Relaxed structures: CuCrS2

Films of CuCrS2 with (11-20) faces were cut to different thicknesses. Each has the bulk's composition, and bare surfaces. The in-plane lattice was held at the bulk's, and all atoms relaxed.

The (11-20) surface of CuCrS2 (R3m), 3.5 Å film, spin-polarized, relaxed in r2SCAN (VASP):
8
Lattice="6.4425 -0.0039 0 -1.9109 5.7749 0 0 0 14.7312" pbc="T T F"
S 0.95 1.764 6.352
S 3.673 4.053 6.378
Cr -0.951 2.906 7.195
Cu 1.671 3.723 7.217
Cr 0.004 0.019 7.537
Cu 2.627 0.836 7.515
S 4.628 1.166 8.353
S -0.006 4.652 8.379

The (11-20) surface of CuCrS2 (R3m), 5.2 Å film, spin-polarized, relaxed in r2SCAN (VASP):
12
Lattice="6.4425 -0.0039 0 -1.9109 5.7749 0 0 0 16.4624" pbc="T T F"
S 0.865 1.491 6.398
S 3.74 4.408 6.4
Cr -0.946 2.942 6.736
Cu 1.879 3.405 6.916
Cr 6.346 0.004 8.231
Cu 2.305 1.173 8.231
S 4.498 1.455 8.231
S 0.157 4.437 8.231
Cu 1.879 3.405 9.547
Cr -0.946 2.942 9.727
S 0.865 1.491 10.065
S 3.74 4.408 10.063

The (11-20) surface of CuCrS2 (R3m), 6.9 Å film, spin-polarized, relaxed in r2SCAN (VASP):
16
Lattice="6.4425 -0.0039 0 -1.9109 5.7749 0 0 0 18.1936" pbc="T T F"
S 0.908 1.494 6.382
S 3.728 4.348 6.389
Cr -0.936 2.906 6.754
Cu 1.857 3.426 7.036
Cr 6.379 0.004 8.101
Cu 2.424 1.044 8.081
S 0.109 4.384 8.211
S 4.57 1.507 8.297
S 3.614 4.395 9.896
S 1.064 1.497 9.982
Cr 5.424 2.892 10.092
Cu 1.469 3.932 10.112
Cu 2.812 0.539 11.158
Cr 0.02 0.019 11.44
S 4.683 1.46 11.805
S -0.047 4.382 11.812
